Relaxed structures: Co2Ni3Si10

In Co2Ni3Si10, a fraction x of the Co atoms was replaced by Ru. Every composition used one cell of 15 atoms with 2 of these sites, and the atoms and the lattice relaxed.

Co2Ni3Si10 (Immm), relaxed in LDA (SIESTA):
{"group": "Immm", "cell": {"a": 3.756, "b": 5.313, "c": 18.778}, "sites": [["Co", "4i", 0, 0, 0.1006], ["Ni", "2c", 0, 0, 0.5], ["Ni", "4i", 0, 0, 0.2998], ["Si", "4g", 0, 0.2457, 0], ["Si", "8l", 0, 0.249, 0.1991], ["Si", "8l", 0, 0.2535, 0.4005]]}

CoRuNi3Si10 (Imm2), relaxed in PBEsol (VASP):
{"group": "Imm2", "cell": {"a": 3.793, "b": 5.448, "c": 19.132}, "sites": [["Co", "2a", 0, 0, 0.8963], ["Ni", "2a", 0, 0, 0.3032], ["Ni", "2a", 0, 0, 0.4954], ["Ni", "2a", 0, 0, 0.7044], ["Ru", "2a", 0, 0, 0.101], ["Si", "4d", 0, 0.2287, 0.5992], ["Si", "4d", 0, 0.249, 0.9955], ["Si", "4d", 0, 0.2533, 0.8016], ["Si", "4d", 0, 0.2535, 0.2038], ["Si", "4d", 0, 0.2589, 0.3998]]}

CoRuNi3Si10 (Imm2), relaxed in LDA (SIESTA):
{"group": "Imm2", "cell": {"a": 3.775, "b": 5.425, "c": 19.06}, "sites": [["Co", "2a", 0, 0, 0.8964], ["Ni", "2a", 0, 0, 0.3032], ["Ni", "2a", 0, 0, 0.4952], ["Ni", "2a", 0, 0, 0.7045], ["Ru", "2a", 0, 0, 0.101], ["Si", "4d", 0, 0.2279, 0.5992], ["Si", "4d", 0, 0.2495, 0.9952], ["Si", "4d", 0, 0.2531, 0.8016], ["Si", "4d", 0, 0.2537, 0.204], ["Si", "4d", 0, 0.2588, 0.3997]]}

Ru2Ni3Si10 (Immm), relaxed in PBEsol (VASP):
{"group": "Immm", "cell": {"a": 3.801, "b": 5.56, "c": 19.398}, "sites": [["Ni", "2c", 0, 0, 0.5], ["Ni", "4i", 0, 0, 0.2989], ["Ru", "4i", 0, 0, 0.1041], ["Si", "4g", 0, 0.2533, 0], ["Si", "8l", 0, 0.2317, 0.4003], ["Si", "8l", 0, 0.2584, 0.203]]}

Ru2Ni3Si10 (Immm), relaxed in LDA (SIESTA):
{"group": "Immm", "cell": {"a": 3.789, "b": 5.538, "c": 19.328}, "sites": [["Ni", "2c", 0, 0, 0.5], ["Ni", "4i", 0, 0, 0.2988], ["Ru", "4i", 0, 0, 0.1039], ["Si", "4g", 0, 0.2549, 0], ["Si", "8l", 0, 0.2311, 0.4002], ["Si", "8l", 0, 0.2585, 0.2032]]}
